Computed properties of In4Ga3AlPN7 (Pm)

In4Ga3AlPN7 was built from In4Ga3AlN8 (Pm; itself made from GaN by substitution) by replacing 12.5% of the N by P in an ordered pattern.

How was it computed?
VASP relaxed the cell in PBE, with PBE PAW potentials (N, Al, P, Ga_d, In_d), a 520 eV cutoff, Gaussian smearing of 0.1 eV. A copy was also relaxed with the machine-learned potential PET-OMat-S.

Computing times, on virtual CPUs of a shared server
Method | k-points | One run
PBE (VASP) | 4×9×4 | 2.4 min on 8 CPUs
PET-OMat-S | n/a | under 1 s on 1 CPU
One run is the wall time to compute the 16-atom cell from scratch, at fixed geometry with those k-points, plus any analysis of its bands, orbitals and charges, which differs between methods.

The formation energy's elemental references include orthorhombic P.

Where are the atoms?
The crystal is monoclinic (Pm). Its primitive cell in fractional coordinates:
a, b, c = 8.181, 3.46, 8.284 Å; α, β, γ = 90°, 93.48°, 90°
P 0.357 0 0.537
N 0.9855 0.5 0.3731
N 0.0996 0.5 0.7751
N 0.8091 0 0.6241
N 0.8578 0 0.9931
N 0.5394 0.5 0.853
N 0.6062 0.5 0.2627
N 0.2428 0 0.0848
Al 0.9281 0.5 0.5972
Ga 0.3315 0.5 0.7081
Ga 0.0737 0 0.9012
Ga 0.6739 0 0.8231
In 0.1348 0 0.3229
In 0.8289 0.5 0.1438
In 0.4063 0.5 0.082
In 0.6255 0 0.4188

Al has 4 N at 1.94 to 2.00 Å.

What is known of its stability?
At 0 K, PET-OMat-S finds no imaginary vibration in a supercell of 64 atoms. Its PBE energy of mixing from In4Ga3AlN8 and In4Ga3AlP8 in the Pm structure is +71 meV/atom.

What does the calculation predict?
Formation energy (eV/atom): PBE gives −0.190, PET-OMat-S gives −0.239
Volume per atom (Å³): PBE gives 14.63, PET-OMat-S gives 14.64
Bulk modulus (GPa): PET-OMat-S gives 125

It has no band gap in PBE.